Relaxed structures: SrZrO3

In SrZrO3, every Sr atom was replaced by Mg, Ba or Pb. Each began in the structure of SrZrO3, and the atoms and the lattice relaxed within its symmetry.

SrZrO3 (Imma), relaxed in optPBE-vdW (VASP):
{"group": "Imma", "cell": {"a": 5.872, "b": 8.246, "c": 5.89}, "sites": [["O", "4e", 0, 0.25, 0.0818], ["O", "8g", 0.25, 0.0448, 0.75], ["Sr", "4e", 0, 0.25, 0.5104], ["Zr", "4a", 0, 0, 0]]}

MgZrO3 (Imma), unstable to distortion according to a learned potential, relaxed in optPBE-vdW (VASP):
{"group": "Imma", "cell": {"a": 5.751, "b": 7.947, "c": 5.303}, "sites": [["Mg", "4e", 0, 0.25, 0.5528], ["O", "4e", 0, 0.25, 0.173], ["O", "8g", 0.25, 0.0891, 0.75], ["Zr", "4a", 0, 0, 0]]}

BaZrO3 (Imma), relaxed in HSE06 (VASP) (doubtful: two programs disagree under PBEsol):
{"group": "Imma", "cell": {"a": 5.929, "b": 8.384, "c": 5.931}, "sites": [["Ba", "4e", 0, 0.25, 0.5], ["O", "4e", 0, 0.25, 0.0129], ["O", "8g", 0.25, 0.0064, 0.75], ["Zr", "4a", 0, 0, 0]]}

BaZrO3 (Imma), relaxed in r2SCAN (VASP) (doubtful: two programs disagree under PBEsol):
{"group": "Imma", "cell": {"a": 5.948, "b": 8.409, "c": 5.95}, "sites": [["Ba", "4e", 0, 0.25, 0.5001], ["O", "4e", 0, 0.25, 0.0144], ["O", "8g", 0.25, 0.0072, 0.75], ["Zr", "4a", 0, 0, 0]]}

BaZrO3 (Imma), relaxed in optPBE-vdW (VASP):
{"group": "Imma", "cell": {"a": 5.987, "b": 8.463, "c": 5.99}, "sites": [["Ba", "4e", 0, 0.25, 0.5002], ["O", "4e", 0, 0.25, 0.0205], ["O", "8g", 0.25, 0.0103, 0.75], ["Zr", "4a", 0, 0, 0]]}

PbZrO3 (Imma), relaxed in optPBE-vdW (VASP):
{"group": "Imma", "cell": {"a": 5.91, "b": 8.275, "c": 5.939}, "sites": [["O", "4e", 0, 0.25, 0.0747], ["O", "8g", 0.25, 0.0435, 0.75], ["Pb", "4e", 0, 0.25, 0.5158], ["Zr", "4a", 0, 0, 0]]}

BaZrO3 (Imma), held on the lattice of SrZrO3, relaxed in HSE06 (VASP) (doubtful: two programs disagree under PBEsol):
{"group": "Imma", "cell": {"a": 5.82, "b": 8.175, "c": 5.831}, "sites": [["Ba", "4e", 0, 0.25, 0.5004], ["O", "4e", 0, 0.25, 0.0354], ["O", "8g", 0.25, 0.0178, 0.75], ["Zr", "4a", 0, 0, 0]]}

BaZrO3 (Imma), held on the lattice of SrZrO3, relaxed in PBEsol (VASP) (doubtful: two programs disagree under PBEsol):
{"group": "Imma", "cell": {"a": 5.801, "b": 8.145, "c": 5.821}, "sites": [["Ba", "4e", 0, 0.25, 0.5012], ["O", "4e", 0, 0.25, 0.0463], ["O", "8g", 0.25, 0.0237, 0.75], ["Zr", "4a", 0, 0, 0]]}

BaZrO3 (Imma), held on the lattice of SrZrO3, relaxed in r2SCAN (VASP) (doubtful: two programs disagree under PBEsol):
{"group": "Imma", "cell": {"a": 5.831, "b": 8.19, "c": 5.85}, "sites": [["Ba", "4e", 0, 0.25, 0.5003], ["O", "4e", 0, 0.25, 0.0353], ["O", "8g", 0.25, 0.0177, 0.75], ["Zr", "4a", 0, 0, 0]]}

BaZrO3 (Imma), held on the lattice of SrZrO3, relaxed in optPBE-vdW (VASP):
{"group": "Imma", "cell": {"a": 5.872, "b": 8.247, "c": 5.89}, "sites": [["Ba", "4e", 0, 0.25, 0.5005], ["O", "4e", 0, 0.25, 0.0389], ["O", "8g", 0.25, 0.0196, 0.75], ["Zr", "4a", 0, 0, 0]]}
